Relaxed structures: Nb2WCrC2

One point defect at a time was put into Nb2WCrC2: Nb-on-W antisite; C interstitial. The perfect cell has 24 atoms. Its lattice was held, and the atoms relaxed.

Nb2WCrC2 (P4mm), relaxed in PBEsol:
{"group": "P4mm", "cell": {"a": 3.135, "c": 7.365}, "sites": [["C", "1a", 0, 0, 0.8569], ["C", "1b", 0.5, 0.5, 0.1497], ["Cr", "1b", 0.5, 0.5, 0.4135], ["Nb", "1a", 0, 0, 0.1507], ["Nb", "1b", 0.5, 0.5, 0.8547], ["W", "1a", 0, 0, 0.5745]]}

A neutral Nb-on-W antisite in Nb2WCrC2 (P4mm), 24-atom cell, relaxed in r2SCAN:
{"group": "I4mm", "cell": {"a": 6.316, "c": 14.784}, "sites": [["C", "2a", 0, 0, 0.0695], ["C", "2a", 0, 0, 0.5719], ["C", "4b", 0, 0.5, 0.0722], ["C", "8c", 0.25, 0.25, 0.9252], ["Cr", "8c", 0.2466, 0.2466, 0.7937], ["Nb", "2a", 0, 0, 0.2142], ["Nb", "2a", 0, 0, 0.4258], ["Nb", "2a", 0, 0, 0.9234], ["Nb", "4b", 0, 0.5, 0.4246], ["Nb", "8c", 0.2492, 0.2492, 0.0717], ["W", "2a", 0, 0, 0.7122], ["W", "4b", 0, 0.5, 0.2135]]}

A neutral Nb-on-W antisite in Nb2WCrC2 (P4mm), 24-atom cell, relaxed in PBEsol:
{"group": "I4mm", "cell": {"a": 6.27, "c": 14.731}, "sites": [["C", "2a", 0, 0, 0.0697], ["C", "2a", 0, 0, 0.5719], ["C", "4b", 0, 0.5, 0.0721], ["C", "8c", 0.25, 0.25, 0.425], ["Cr", "8c", 0.2469, 0.2469, 0.7939], ["Nb", "2a", 0, 0, 0.2142], ["Nb", "2a", 0, 0, 0.4259], ["Nb", "2a", 0, 0, 0.9238], ["Nb", "4b", 0, 0.5, 0.4249], ["Nb", "8c", 0.2492, 0.2492, 0.0715], ["W", "2a", 0, 0, 0.7123], ["W", "4b", 0, 0.5, 0.2135]]}

A neutral C interstitial in Nb2WCrC2 (P4mm), 24-atom cell, relaxed in r2SCAN:
{"group": "Imm2", "cell": {"a": 6.316, "b": 6.316, "c": 14.784}, "sites": [["C", "2b", 0, 0.5, 0.3046], ["C", "4c", 0.2396, 0, 0.9409], ["C", "4c", 0.2484, 0, 0.4338], ["C", "4d", 0, 0.2489, 0.577], ["C", "4d", 0, 0.2493, 0.0824], ["Cr", "4c", 0.2102, 0, 0.8102], ["Cr", "4c", 0.25, 0, 0.3025], ["Nb", "4c", 0.2428, 0, 0.581], ["Nb", "4c", 0.2448, 0.5, 0.5831], ["Nb", "4d", 0, 0.2525, 0.9387], ["Nb", "4d", 0, 0.261, 0.4292], ["W", "4d", 0, 0.2439, 0.2196], ["W", "4d", 0, 0.2558, 0.721]]}

A neutral C interstitial in Nb2WCrC2 (P4mm), 24-atom cell, relaxed in PBEsol:
{"group": "Imm2", "cell": {"a": 6.27, "b": 6.27, "c": 14.731}, "sites": [["C", "2b", 0, 0.5, 0.307], ["C", "4c", 0.2391, 0, 0.9406], ["C", "4c", 0.2478, 0, 0.4337], ["C", "4d", 0, 0.2493, 0.0821], ["C", "4d", 0, 0.2494, 0.5769], ["Cr", "4c", 0.2096, 0, 0.8108], ["Cr", "4c", 0.2498, 0.5, 0.8023], ["Nb", "4c", 0.2439, 0, 0.5811], ["Nb", "4c", 0.2459, 0.5, 0.5827], ["Nb", "4d", 0, 0.2538, 0.9386], ["Nb", "4d", 0, 0.2598, 0.4293], ["W", "4d", 0, 0.2461, 0.2197], ["W", "4d", 0, 0.2562, 0.7203]]}
